Relaxed structures: Cu2Al3

In strained Cu2Al3, one Al atom in 27 (11-fold site) was replaced by Zn, Ge or Hg. All runs used one cell of 45 atoms, in which the atoms and the lattice normal to the strained plane relaxed.

Cu2Al3 (P-3m1), under +1.6% of biaxial strain in the (0001) plane, relaxed in PBE:
{"group": "P-3m1", "cell": {"a": 4.209, "c": 5.002}, "sites": [["Al", "1a", 0, 0, 0], ["Al", "2d", "1/3", "2/3", 0.6479], ["Cu", "2d", "1/3", "2/3", 0.1567]]}

Cu2Al3 (P-3m1), under +1.6% of biaxial strain in the (0001) plane, relaxed in r2SCAN:
{"group": "P-3m1", "cell": {"a": 4.209, "c": 4.939}, "sites": [["Al", "1a", 0, 0, 0], ["Al", "2d", "1/3", "2/3", 0.6485], ["Cu", "2d", "1/3", "2/3", 0.1562]]}

Zn substituting for Al (11-fold site) in Cu2Al3 (P-3m1), under +1.6% of biaxial strain in the (0001) plane, 1 in 27, relaxed in PBE:
{"group": "R3m", "cell": {"a": 12.626, "c": 14.968}, "sites": [["Al", "3a", 0, 0, 0.34], ["Al", "3a", 0, 0, 0.6735], ["Al", "9b", 0.1105, 0.221, 0.8903], ["Al", "9b", 0.1108, 0.2216, 0.5548], ["Al", "9b", 0.1109, 0.5555, 0.8891], ["Al", "9b", 0.219, 0.1095, 0.1037], ["Al", "9b", 0.2213, 0.1107, 0.7714], ["Al", "9b", 0.2219, 0.4438, 0.1045], ["Al", "18c", 0.0003, 0.3339, 0.3399], ["Cu", "3a", 0, 0, 0.1725], ["Cu", "3a", 0, 0, 0.5036], ["Cu", "3a", 0, 0, 0.8378], ["Cu", "9b", 0.2206, 0.4413, 0.6062], ["Cu", "9b", 0.2219, 0.4438, 0.9403], ["Cu", "9b", 0.2221, 0.111, 0.6074], ["Cu", "18c", 0, 0.3338, 0.5038], ["Zn", "3a", 0, 0, 0.0073]]}

Zn substituting for Al (11-fold site) in Cu2Al3 (P-3m1), under +1.6% of biaxial strain in the (0001) plane, 1 in 27, relaxed in r2SCAN:
{"group": "R3m", "cell": {"a": 12.626, "c": 14.783}, "sites": [["Al", "3a", 0, 0, 0.3397], ["Al", "3a", 0, 0, 0.6733], ["Al", "9b", 0.1105, 0.2209, 0.8903], ["Al", "9b", 0.1108, 0.2216, 0.555], ["Al", "9b", 0.111, 0.5555, 0.8889], ["Al", "9b", 0.2189, 0.1095, 0.1039], ["Al", "9b", 0.2214, 0.1107, 0.7716], ["Al", "9b", 0.222, 0.444, 0.1047], ["Al", "18c", 0.0002, 0.3339, 0.3397], ["Cu", "3a", 0, 0, 0.1722], ["Cu", "3a", 0, 0, 0.5037], ["Cu", "3a", 0, 0, 0.8381], ["Cu", "9b", 0.2207, 0.4414, 0.6061], ["Cu", "9b", 0.2219, 0.4438, 0.9401], ["Cu", "9b", 0.2222, 0.1111, 0.6073], ["Cu", "18c", 0, 0.3337, 0.504], ["Zn", "3a", 0, 0, 0.0067]]}

Ge substituting for Al (11-fold site) in Cu2Al3 (P-3m1), under +1.6% of biaxial strain in the (0001) plane, 1 in 27, relaxed in PBE:
{"group": "R3m", "cell": {"a": 12.626, "c": 15.071}, "sites": [["Al", "3a", 0, 0, 0.3407], ["Al", "3a", 0, 0, 0.6712], ["Al", "9b", 0.1107, 0.2214, 0.2217], ["Al", "9b", 0.111, 0.222, 0.8863], ["Al", "9b", 0.111, 0.222, 0.5554], ["Al", "9b", 0.2215, 0.443, 0.7723], ["Al", "9b", 0.222, 0.4439, 0.105], ["Al", "9b", 0.222, 0.111, 0.7714], ["Al", "18c", 0.0001, 0.3325, 0.0066], ["Cu", "3a", 0, 0, 0.1744], ["Cu", "3a", 0, 0, 0.5032], ["Cu", "3a", 0, 0, 0.832], ["Cu", "9b", 0.2213, 0.4426, 0.6077], ["Cu", "9b", 0.2215, 0.4431, 0.2742], ["Cu", "9b", 0.2218, 0.4437, 0.942], ["Cu", "18c", 0, 0.3331, 0.5038], ["Ge", "3a", 0, 0, 0.0079]]}

Ge substituting for Al (11-fold site) in Cu2Al3 (P-3m1), under +1.6% of biaxial strain in the (0001) plane, 1 in 27, relaxed in r2SCAN:
{"group": "R3m", "cell": {"a": 12.626, "c": 14.86}, "sites": [["Al", "3a", 0, 0, 0.3404], ["Al", "3a", 0, 0, 0.6719], ["Al", "9b", 0.1104, 0.5552, 0.5533], ["Al", "9b", 0.1109, 0.2218, 0.2217], ["Al", "9b", 0.111, 0.2221, 0.5553], ["Al", "9b", 0.2212, 0.4424, 0.7722], ["Al", "9b", 0.222, 0.111, 0.7718], ["Al", "9b", 0.2221, 0.4442, 0.1052], ["Al", "18c", 0.0003, 0.3328, 0.0062], ["Cu", "3a", 0, 0, 0.1736], ["Cu", "3a", 0, 0, 0.5037], ["Cu", "3a", 0, 0, 0.8342], ["Cu", "9b", 0.2215, 0.443, 0.6076], ["Cu", "9b", 0.2218, 0.4436, 0.2743], ["Cu", "9b", 0.2221, 0.1111, 0.2749], ["Cu", "18c", 0, 0.333, 0.5037], ["Ge", "3a", 0, 0, 0.0078]]}

Hg substituting for Al (11-fold site) in Cu2Al3 (P-3m1), under +1.6% of biaxial strain in the (0001) plane, 1 in 27, relaxed in PBE:
{"group": "R3m", "cell": {"a": 12.626, "c": 15.061}, "sites": [["Al", "3a", 0, 0, 0.3429], ["Al", "3a", 0, 0, 0.6717], ["Al", "9b", 0.1097, 0.5549, 0.89], ["Al", "9b", 0.1099, 0.2197, 0.5538], ["Al", "9b", 0.1103, 0.2207, 0.8878], ["Al", "9b", 0.2209, 0.1104, 0.771], ["Al", "9b", 0.2209, 0.4419, 0.7715], ["Al", "9b", 0.2213, 0.4427, 0.1046], ["Al", "18c", 0.0009, 0.3337, 0.3398], ["Cu", "3a", 0, 0, 0.1818], ["Cu", "3a", 0, 0, 0.5033], ["Cu", "3a", 0, 0, 0.8325], ["Cu", "9b", 0.2171, 0.4341, 0.6054], ["Cu", "9b", 0.222, 0.444, 0.9407], ["Cu", "9b", 0.2222, 0.1111, 0.6076], ["Cu", "18c", 0.0006, 0.3335, 0.5036], ["Hg", "3a", 0, 0, 0.0106]]}

Hg substituting for Al (11-fold site) in Cu2Al3 (P-3m1), under +1.6% of biaxial strain in the (0001) plane, 1 in 27, relaxed in r2SCAN:
{"group": "R3m", "cell": {"a": 12.626, "c": 14.868}, "sites": [["Al", "3a", 0, 0, 0.3426], ["Al", "3a", 0, 0, 0.6716], ["Al", "9b", 0.1098, 0.5549, 0.89], ["Al", "9b", 0.1099, 0.2198, 0.5541], ["Al", "9b", 0.1105, 0.2209, 0.8877], ["Al", "9b", 0.2209, 0.1105, 0.7713], ["Al", "9b", 0.2211, 0.4421, 0.7716], ["Al", "9b", 0.2214, 0.4428, 0.1049], ["Al", "18c", 0.0009, 0.3337, 0.3395], ["Cu", "3a", 0, 0, 0.1813], ["Cu", "3a", 0, 0, 0.5036], ["Cu", "3a", 0, 0, 0.8327], ["Cu", "9b", 0.2171, 0.4343, 0.6053], ["Cu", "9b", 0.2221, 0.4442, 0.9405], ["Cu", "9b", 0.2222, 0.4444, 0.2741], ["Cu", "18c", 0.0005, 0.3335, 0.5038], ["Hg", "3a", 0, 0, 0.0098]]}
